Relaxed structures: Nb2Co3Cu

Films of Nb2Co3Cu were cut with (010) or (110) faces. Each has the bulk's composition, and bare surfaces. Indices refer to the conventional cell of the ordered crystal (Ama2). On the hexagonal axes of the simpler crystal in which Co and Cu aren't told apart, (010) is of the type {10-10} and (110) is of the type {10-12}. The in-plane lattice was held at the bulk's, and all atoms relaxed.

The (110) surface of Nb2Co3Cu (Ama2), 8.5 Å film, spin-polarized, relaxed in r2SCAN:
36
Lattice="4.9042 0 0 0 11.3858 0 0 0 21.238" pbc="T T F"
Nb 4.855 2.373 6.796
Cu 1.247 4.851 6.83
Co 3.673 4.807 7.039
Nb 2.488 7.329 7.379
Co 4.79 10.91 7.419
Co 2.447 2.961 7.723
Co 0.041 8.683 7.752
Co 0.026 6.38 8.196
Nb 2.422 10.023 8.405
Cu 1.197 1.112 8.685
Co 3.657 1.152 8.65
Nb 0.025 3.726 9.064
Nb 2.485 5.349 9.324
Co 1.25 7.918 9.674
Cu 3.679 7.896 9.701
Nb 4.889 10.416 10.015
Co 2.45 2.659 10.133
Co 2.481 0.348 10.619
Co 0.104 6.041 10.619
Co 2.45 9.422 11.105
Nb 4.889 1.665 11.223
Cu 3.679 4.185 11.537
Co 1.25 4.164 11.564
Nb 2.485 6.733 11.914
Nb 0.025 8.356 12.174
Co 3.657 10.929 12.588
Cu 1.197 10.969 12.553
Nb 2.422 2.058 12.833
Co 0.026 5.701 13.041
Co 0.041 3.398 13.486
Co 2.447 9.12 13.515
Co 4.79 1.172 13.819
Nb 2.488 4.753 13.859
Co 3.673 7.274 14.199
Cu 1.247 7.23 14.408
Nb 4.855 9.709 14.442

The (110) surface of Nb2Co3Cu (Ama2), 8.5 Å film, spin-polarized, relaxed in PBEsol:
36
Lattice="4.7089 0 0 0 11.2923 0 0 0 21.238" pbc="T T F"
Cu 1.187 4.866 6.829
Nb 4.659 2.347 6.851
Co 3.533 4.668 7.107
Nb 2.225 7.354 7.412
Co 4.679 10.829 7.544
Co 2.227 2.983 7.788
Co 4.701 8.643 7.752
Co 4.647 6.321 8.187
Nb 2.413 10.053 8.369
Co 3.583 1.279 8.709
Cu 1.214 1.111 8.751
Nb 0.077 3.689 9.184
Nb 2.407 5.313 9.316
Co 1.213 7.771 9.605
Cu 3.542 7.851 9.675
Nb 0.029 10.308 10.016
Co 2.333 2.681 10.176
Co 2.455 0.345 10.619
Co 0.03 5.991 10.619
Co 2.333 9.301 11.062
Nb 0.029 1.675 11.222
Cu 3.542 4.131 11.563
Co 1.213 4.211 11.633
Nb 2.407 6.669 11.922
Nb 0.077 8.294 12.054
Co 3.583 10.703 12.529
Cu 1.214 10.871 12.487
Nb 2.413 1.929 12.869
Co 4.647 5.661 13.051
Co 2.227 8.999 13.45
Co 4.701 3.34 13.486
Co 4.679 1.154 13.694
Nb 2.225 4.628 13.826
Co 3.533 7.314 14.131
Cu 1.187 7.116 14.409
Nb 4.659 9.635 14.387
